Relaxed structures: Ta4InTe4Se4

Films of Ta4InTe4Se4 with (001) faces were cut to different thicknesses. Each has the bulk's composition, and bare surfaces. The in-plane lattice was held at the bulk's, and all atoms relaxed.

The (001) surface of Ta4InTe4Se4 (F-43m), 5.5 Å film, relaxed in r2SCAN (VASP):
13
Lattice="7.8658 0 0 0 7.8658 0 0 0 16.1044" pbc="T T F"
Te 1.648 3.933 6.416
Te 6.218 3.933 6.416
Se 1.929 0 6.488
Se 5.937 0 6.488
Ta 0 1.596 7.138
Ta 0 6.27 7.138
In 3.933 3.933 8.052
Ta 1.596 0 8.966
Ta 6.27 0 8.966
Se 0 1.929 9.616
Se 0 5.937 9.616
Te 3.933 1.648 9.688
Te 3.933 6.218 9.688

The (001) surface of Ta4InTe4Se4 (F-43m), 5.5 Å film, relaxed in PBEsol (VASP):
13
Lattice="7.7752 0 0 0 7.7752 0 0 0 16.1044" pbc="T T F"
Te 1.621 3.888 6.413
Te 6.154 3.888 6.413
Se 1.943 0 6.513
Se 5.832 0 6.513
Ta 0 1.577 7.126
Ta 0 6.198 7.126
In 3.888 3.888 8.052
Ta 1.577 0 8.979
Ta 6.198 0 8.979
Se 0 1.943 9.592
Se 0 5.832 9.592
Te 3.888 1.621 9.692
Te 3.888 6.154 9.692

The (001) surface of Ta4InTe4Se4 (F-43m), 11.0 Å film, relaxed in r2SCAN (VASP):
26
Lattice="7.8658 0 0 0 7.8658 0 0 0 21.6022" pbc="T T F"
Te 1.633 3.933 6.296
Te 6.232 3.933 6.296
Se 1.867 0 6.65
Se 5.999 0 6.65
Ta 0 1.66 7.217
Ta 0 6.206 7.217
In 3.933 3.933 7.833
Ta 1.468 0 9.207
Ta 6.398 0 9.207
Te 3.933 1.74 9.518
Te 3.933 6.125 9.518
Se 0 2.065 9.641
Se 0 5.801 9.641
Se 1.868 3.933 11.962
Se 5.998 3.933 11.962
Te 2.193 0 12.084
Te 5.673 0 12.084
Ta 3.933 2.465 12.395
Ta 3.933 5.401 12.395
In 0 0 13.769
Ta 2.273 3.933 14.385
Ta 5.593 3.933 14.385
Se 3.933 2.066 14.953
Se 3.933 5.8 14.953
Te 0 2.299 15.307
Te 0 5.566 15.307

The (001) surface of Ta4InTe4Se4 (F-43m), 11.0 Å film, relaxed in PBEsol (VASP):
26
Lattice="7.7752 0 0 0 7.7752 0 0 0 21.6022" pbc="T T F"
Te 1.6 3.888 6.32
Te 6.175 3.888 6.32
Se 1.882 0 6.698
Se 5.893 0 6.698
Ta 0 1.639 7.245
Ta 0 6.136 7.245
In 3.888 3.888 7.847
Ta 1.467 0 9.235
Ta 6.308 0 9.235
Te 3.888 1.708 9.539
Te 3.888 6.067 9.539
Se 0 2.061 9.668
Se 0 5.714 9.668
Se 1.826 3.888 11.934
Se 5.949 3.888 11.934
Te 2.179 0 12.063
Te 5.596 0 12.063
Ta 3.888 2.42 12.367
Ta 3.888 5.355 12.367
In 0 0 13.755
Ta 2.249 3.888 14.357
Ta 5.527 3.888 14.357
Se 3.888 2.006 14.905
Se 3.888 5.769 14.905
Te 0 2.287 15.282
Te 0 5.488 15.282

The (001) surface of Ta4InTe4Se4 (F-43m), 16.5 Å film, relaxed in r2SCAN (VASP):
39
Lattice="7.8658 0 0 0 7.8658 0 0 0 27.1001" pbc="T T F"
Te 1.639 3.933 6.26
Te 6.227 3.933 6.26
Se 1.84 0 6.592
Se 6.026 0 6.592
Ta 0 1.678 7.201
Ta 0 6.188 7.201
In 3.933 3.933 7.799
Ta 1.445 0 9.149
Ta 6.421 0 9.149
Te 3.933 1.757 9.505
Te 3.933 6.108 9.505
Se 0 2.084 9.628
Se 0 5.782 9.628
Te 2.227 0 12.008
Te 5.639 0 12.008
Se 1.923 3.933 12.139
Se 5.943 3.933 12.139
Ta 3.933 2.408 12.452
Ta 3.933 5.458 12.452
In 0 0 13.55
Ta 2.408 3.933 14.648
Ta 5.458 3.933 14.648
Se 3.933 1.923 14.962
Se 3.933 5.943 14.962
Te 0 2.227 15.092
Te 0 5.639 15.092
Se 2.084 0 17.472
Se 5.782 0 17.472
Te 1.757 3.933 17.595
Te 6.108 3.933 17.595
Ta 0 1.445 17.951
Ta 0 6.421 17.951
In 3.933 3.933 19.301
Ta 1.678 0 19.899
Ta 6.188 0 19.899
Se 0 1.84 20.508
Se 0 6.026 20.508
Te 3.933 1.639 20.84
Te 3.933 6.227 20.84

The (001) surface of Ta4InTe4Se4 (F-43m), 16.5 Å film, relaxed in PBEsol (VASP):
39
Lattice="7.7752 0 0 0 7.7752 0 0 0 27.1001" pbc="T T F"
Te 1.603 3.888 6.319
Te 6.172 3.888 6.319
Se 1.861 0 6.682
Se 5.915 0 6.682
Ta 0 1.654 7.262
Ta 0 6.121 7.262
In 3.888 3.888 7.845
Ta 1.456 0 9.218
Ta 6.319 0 9.218
Te 3.888 1.726 9.559
Te 3.888 6.05 9.559
Se 0 2.073 9.688
Se 0 5.702 9.688
Te 2.218 0 12.021
Te 5.557 0 12.021
Se 1.871 3.888 12.136
Se 5.904 3.888 12.136
Ta 3.888 2.38 12.462
Ta 3.888 5.395 12.462
In 0 0 13.55
Ta 2.38 3.888 14.638
Ta 5.395 3.888 14.638
Se 3.888 1.871 14.965
Se 3.888 5.904 14.965
Te 0 2.218 15.079
Te 0 5.557 15.079
Se 2.073 0 17.412
Se 5.702 0 17.412
Te 1.726 3.888 17.541
Te 6.05 3.888 17.541
Ta 0 1.456 17.882
Ta 0 6.319 17.882
In 3.888 3.888 19.255
Ta 1.654 0 19.838
Ta 6.121 0 19.838
Se 0 1.861 20.418
Se 0 5.915 20.418
Te 3.888 1.603 20.782
Te 3.888 6.172 20.782
